Computed properties of HfAl4C5 (R-3m)

This crystal was built from HfTi4C5 (R-3m; itself made from TiC by substitution) by replacing Ti by Al.

Structure relaxed by r2SCAN in the program VASP. Relaxed separately: PBEsol (VASP) and the machine-learned potential SevenNet-l3i5.

Computing times, on virtual CPUs of a shared Intel Xeon server
Method | k-points | One run
r2SCAN (VASP) | 11×11×11 | 6.2 min on 2 CPUs
PBEsol (VASP) | 11×11×11 | 3.3 min on 1 CPU
SevenNet-l3i5 | n/a | 1.1 s on 1 CPU
One run is the wall time to compute the 10-atom cell from scratch, at fixed geometry with those k-points, plus any analysis of its bands, orbitals and charges, which differs between methods.

The formation energy's elemental references include diamond-cubic C. The density of states is a broadened average over interpolated bands, and can be 20% or more from the value at the Fermi level itself.

The crystal is trigonal, R-3m (No. 166, hexagonal axes), with a = 3.124 Å, c = 36.317 Å. Its sites are C 6c (0, 0, 0.2036), 6c (0, 0, 0.3969), 3a (0, 0, 0); Al 6c (0, 0, 0.0970), 6c (0, 0, 0.3014); Hf 3b (0, 0, 1/2).

At 0 K, SevenNet-l3i5 finds it unstable, with imaginary vibration in a supercell of 40 atoms (down to 140i cm⁻¹). In r2SCAN it is unstable against its elements.

Formation energy (eV/atom): r2SCAN gives 0.132, PBEsol gives 0.222, SevenNet-l3i5 gives 0.302
Volume per atom (Å³): r2SCAN gives 10.23, PBEsol gives 10.19, SevenNet-l3i5 gives 10.30
Bulk modulus (GPa): SevenNet-l3i5 gives 182
Density of states at E_F (states/eV per atom): r2SCAN gives 0.42, PBEsol gives 0.43

It has no band gap in r2SCAN, and the states at the Fermi level are mainly C p.